Relaxed structures: WMoS2Se2

One point defect at a time was put into WMoS2Se2: S vacancy (site 1 of 4); Se vacancy (site 2 of 4); H interstitial. The perfect cell has 36 atoms. Its lattice was held, and the atoms relaxed.

WMoS2Se2 (P3m1), relaxed in r2SCAN+D3(BJ):
{"group": "P3m1", "cell": {"a": 3.232, "c": 25.443}, "sites": [["Mo", "1a", 0, 0, 0.8747], ["Mo", "1c", "2/3", "1/3", 0.6345], ["S", "1a", 0, 0, 0.0555], ["S", "1a", 0, 0, 0.6943], ["S", "1c", "2/3", "1/3", 0.8144], ["S", "1c", "2/3", "1/3", 0.935], ["Se", "1a", 0, 0, 0.1822], ["Se", "1a", 0, 0, 0.5681], ["Se", "1c", "2/3", "1/3", 0.3089], ["Se", "1c", "2/3", "1/3", 0.4416], ["W", "1a", 0, 0, 0.3753], ["W", "1c", "2/3", "1/3", 0.1155]]}

WMoS2Se2 (P3m1), relaxed in PBE+D3(BJ):
{"group": "P3m1", "cell": {"a": 3.214, "c": 24.896}, "sites": [["Mo", "1a", 0, 0, 0.8747], ["Mo", "1b", "1/3", "2/3", 0.6343], ["S", "1a", 0, 0, 0.0538], ["S", "1a", 0, 0, 0.6958], ["S", "1b", "1/3", "2/3", 0.8126], ["S", "1b", "1/3", "2/3", 0.9367], ["Se", "1a", 0, 0, 0.1847], ["Se", "1a", 0, 0, 0.5657], ["Se", "1b", "1/3", "2/3", 0.3066], ["Se", "1b", "1/3", "2/3", 0.444], ["W", "1a", 0, 0, 0.3753], ["W", "1b", "1/3", "2/3", 0.1157]]}

WMoS2Se2 (P3m1), relaxed in r2SCAN+D3(BJ)-ATM:
{"group": "P3m1", "cell": {"a": 3.237, "c": 25.725}, "sites": [["Mo", "1a", 0, 0, 0.1253], ["Mo", "1b", "1/3", "2/3", 0.3654], ["S", "1a", 0, 0, 0.3062], ["S", "1a", 0, 0, 0.944], ["S", "1b", "1/3", "2/3", 0.0657], ["S", "1b", "1/3", "2/3", 0.1849], ["Se", "1a", 0, 0, 0.431], ["Se", "1a", 0, 0, 0.8187], ["Se", "1b", "1/3", "2/3", 0.5591], ["Se", "1b", "1/3", "2/3", 0.6903], ["W", "1a", 0, 0, 0.6247], ["W", "1b", "1/3", "2/3", 0.8846]]}

A neutral S vacancy (site 1 of 4) in WMoS2Se2 (P3m1), 36-atom cell, relaxed in r2SCAN+D3(BJ):
{"group": "P31m", "cell": {"a": 5.599, "c": 25.443}, "sites": [["Mo", "1a", 0, 0, 0.1259], ["Mo", "2b", "1/3", "2/3", 0.126], ["Mo", "3c", 0, 0.6613, 0.3647], ["S", "1a", 0, 0, 0.9449], ["S", "2b", "1/3", "2/3", 0.3049], ["S", "2b", "1/3", "2/3", 0.9449], ["S", "3c", 0, 0.6666, 0.0657], ["S", "3c", 0, 0.667, 0.1863], ["Se", "1a", 0, 0, 0.4278], ["Se", "1a", 0, 0, 0.8182], ["Se", "2b", "1/3", "2/3", 0.4317], ["Se", "2b", "1/3", "2/3", 0.8182], ["Se", "3c", 0, 0.6666, 0.6911], ["Se", "3c", 0, 0.667, 0.5584], ["W", "1a", 0, 0, 0.6248], ["W", "2b", "1/3", "2/3", 0.6247], ["W", "3c", 0, 0.6667, 0.8849]]}

A neutral S vacancy (site 1 of 4) in WMoS2Se2 (P3m1), 36-atom cell, relaxed in PBE+D3(BJ):
{"group": "P31m", "cell": {"a": 5.566, "c": 24.896}, "sites": [["Mo", "1a", 0, 0, 0.1258], ["Mo", "2b", "1/3", "2/3", 0.1258], ["Mo", "3c", 0, 0.6623, 0.3651], ["S", "1a", 0, 0, 0.9465], ["S", "2b", "1/3", "2/3", 0.3036], ["S", "2b", "1/3", "2/3", 0.9465], ["S", "3c", 0, 0.6667, 0.0637], ["S", "3c", 0, 0.6669, 0.1878], ["Se", "1a", 0, 0, 0.4307], ["Se", "1a", 0, 0, 0.8155], ["Se", "2b", "1/3", "2/3", 0.434], ["Se", "2b", "1/3", "2/3", 0.8155], ["Se", "3c", 0, 0.6665, 0.6935], ["Se", "3c", 0, 0.6671, 0.5561], ["W", "1a", 0, 0, 0.6249], ["W", "2b", "1/3", "2/3", 0.6248], ["W", "3c", 0, 0.6667, 0.8846]]}

A neutral Se vacancy (site 2 of 4) in WMoS2Se2 (P3m1), 36-atom cell, relaxed in r2SCAN+D3(BJ):
{"group": "P31m", "cell": {"a": 5.599, "c": 25.443}, "sites": [["Mo", "1a", 0, 0, 0.1253], ["Mo", "2b", "1/3", "2/3", 0.1253], ["Mo", "3c", 0, 0.6667, 0.3658], ["S", "1a", 0, 0, 0.306], ["S", "1a", 0, 0, 0.9448], ["S", "2b", "1/3", "2/3", 0.306], ["S", "2b", "1/3", "2/3", 0.9429], ["S", "3c", 0, 0.6666, 0.065], ["S", "3c", 0, 0.6667, 0.1856], ["Se", "1a", 0, 0, 0.4322], ["Se", "2b", "1/3", "2/3", 0.4322], ["Se", "2b", "1/3", "2/3", 0.8172], ["Se", "3c", 0, 0.6664, 0.559], ["Se", "3c", 0, 0.6673, 0.6917], ["W", "1a", 0, 0, 0.6253], ["W", "2b", "1/3", "2/3", 0.6255], ["W", "3c", 0, 0.6787, 0.8837]]}

A neutral Se vacancy (site 2 of 4) in WMoS2Se2 (P3m1), 36-atom cell, relaxed in PBE+D3(BJ):
{"group": "P31m", "cell": {"a": 5.566, "c": 24.896}, "sites": [["Mo", "1a", 0, 0, 0.1254], ["Mo", "2b", "1/3", "2/3", 0.1254], ["Mo", "3c", 0, 0.6667, 0.3659], ["S", "1a", 0, 0, 0.3044], ["S", "1a", 0, 0, 0.9467], ["S", "2b", "1/3", "2/3", 0.3044], ["S", "2b", "1/3", "2/3", 0.9446], ["S", "3c", 0, 0.6666, 0.0634], ["S", "3c", 0, 0.6667, 0.1875], ["Se", "1a", 0, 0, 0.4345], ["Se", "2b", "1/3", "2/3", 0.4345], ["Se", "2b", "1/3", "2/3", 0.8148], ["Se", "3c", 0, 0.6664, 0.5563], ["Se", "3c", 0, 0.6675, 0.6937], ["W", "1a", 0, 0, 0.6249], ["W", "2b", "1/3", "2/3", 0.6251], ["W", "3c", 0, 0.6785, 0.8836]]}

A neutral H interstitial in WMoS2Se2 (P3m1), 36-atom cell, relaxed in r2SCAN+D3(BJ):
{"group": "P31m", "cell": {"a": 5.599, "c": 25.443}, "sites": [["H", "1a", 0, 0, 0.6245], ["Mo", "3c", 0, 0.3335, 0.3651], ["Mo", "3c", 0, 0.6667, 0.1254], ["S", "3c", 0, 0.3333, 0.0651], ["S", "3c", 0, 0.3333, 0.1857], ["S", "3c", 0, 0.6667, 0.945], ["S", "3c", 0, 0.6668, 0.3053], ["Se", "3c", 0, 0.3328, 0.5563], ["Se", "3c", 0, 0.3328, 0.6927], ["Se", "3c", 0, 0.6667, 0.8183], ["Se", "3c", 0, 0.6668, 0.4316], ["W", "3c", 0, 0.3334, 0.885], ["W", "3c", 0, 0.6597, 0.6245]]}

A neutral H interstitial in WMoS2Se2 (P3m1), 36-atom cell, relaxed in PBE+D3(BJ):
{"group": "P31m", "cell": {"a": 5.566, "c": 24.896}, "sites": [["H", "1a", 0, 0, 0.6245], ["Mo", "3c", 0, 0.3335, 0.3653], ["Mo", "3c", 0, 0.6667, 0.1254], ["S", "3c", 0, 0.3333, 0.0634], ["S", "3c", 0, 0.3333, 0.1874], ["S", "3c", 0, 0.6667, 0.9467], ["S", "3c", 0, 0.6668, 0.3038], ["Se", "3c", 0, 0.3323, 0.554], ["Se", "3c", 0, 0.3323, 0.695], ["Se", "3c", 0, 0.6667, 0.8157], ["Se", "3c", 0, 0.6668, 0.434], ["W", "3c", 0, 0.3334, 0.8848], ["W", "3c", 0, 0.6592, 0.6245]]}

A neutral H interstitial in WMoS2Se2 (P3m1), 36-atom cell, relaxed in r2SCAN+D3(BJ)-ATM:
{"group": "P31m", "cell": {"a": 5.607, "c": 25.725}, "sites": [["H", "1a", 0, 0, 0.6245], ["Mo", "3c", 0, 0.3335, 0.3651], ["Mo", "3c", 0, 0.6667, 0.1254], ["S", "3c", 0, 0.3333, 0.0658], ["S", "3c", 0, 0.3333, 0.185], ["S", "3c", 0, 0.6667, 0.9444], ["S", "3c", 0, 0.6668, 0.3059], ["Se", "3c", 0, 0.3327, 0.5571], ["Se", "3c", 0, 0.3327, 0.6919], ["Se", "3c", 0, 0.6667, 0.8191], ["Se", "3c", 0, 0.6668, 0.4308], ["W", "3c", 0, 0.3334, 0.8851], ["W", "3c", 0, 0.6597, 0.6245]]}
